Relaxed structures: Fe2Co2Pt

In Fe2Co2Pt, every Pt atom was replaced by Ni or Pd. Each began in the structure of Fe2Co2Pt, and the atoms and the lattice relaxed within its symmetry.

Fe2Co2Pt (R3m), spin-polarized, unstable to distortion according to a learned potential, relaxed in PBEsol (VASP):
{"group": "R3m", "cell": {"a": 2.599, "c": 30.83}, "sites": [["Co", "3a", 0, 0, 0.1999], ["Co", "3a", 0, 0, 0.5946], ["Fe", "3a", 0, 0, 0.4033], ["Fe", "3a", 0, 0, 0.803], ["Pt", "3a", 0, 0, 0.9993]]}

Fe2Co2Ni (R3m), spin-polarized, unstable to distortion according to a learned potential, relaxed in r2SCAN (VASP):
{"group": "R3m", "cell": {"a": 2.505, "c": 30.863}, "sites": [["Co", "3a", 0, 0, 0.4004], ["Co", "3a", 0, 0, 0.7978], ["Fe", "3a", 0, 0, 0.1988], ["Fe", "3a", 0, 0, 0.6019], ["Ni", "3a", 0, 0, 0.0011]]}

Fe2Co2Pd (R3m), spin-polarized, unstable to distortion according to a learned potential, relaxed in PBEsol (VASP):
{"group": "R3m", "cell": {"a": 2.565, "c": 31.037}, "sites": [["Co", "3a", 0, 0, 0.2005], ["Co", "3a", 0, 0, 0.5951], ["Fe", "3a", 0, 0, 0.4025], ["Fe", "3a", 0, 0, 0.8028], ["Pd", "3a", 0, 0, 0.9991]]}

Fe2Co2Ni (R3m), held on the lattice of Fe2Co2Pt, spin-polarized, relaxed in r2SCAN (VASP):
{"group": "R3m", "cell": {"a": 2.655, "c": 30.676}, "sites": [["Co", "3a", 0, 0, 0.2], ["Co", "3a", 0, 0, 0.5997], ["Fe", "3a", 0, 0, 0.3991], ["Fe", "3a", 0, 0, 0.8007], ["Ni", "3a", 0, 0, 0.0003]]}

Fe2Co2Ni (R3m), held on the lattice of Fe2Co2Pt, spin-polarized, relaxed in PBEsol (VASP):
{"group": "R3m", "cell": {"a": 2.599, "c": 30.829}, "sites": [["Co", "3a", 0, 0, 0.202], ["Co", "3a", 0, 0, 0.5989], ["Fe", "3a", 0, 0, 0.3984], ["Fe", "3a", 0, 0, 0.8015], ["Ni", "3a", 0, 0, 0.9992]]}
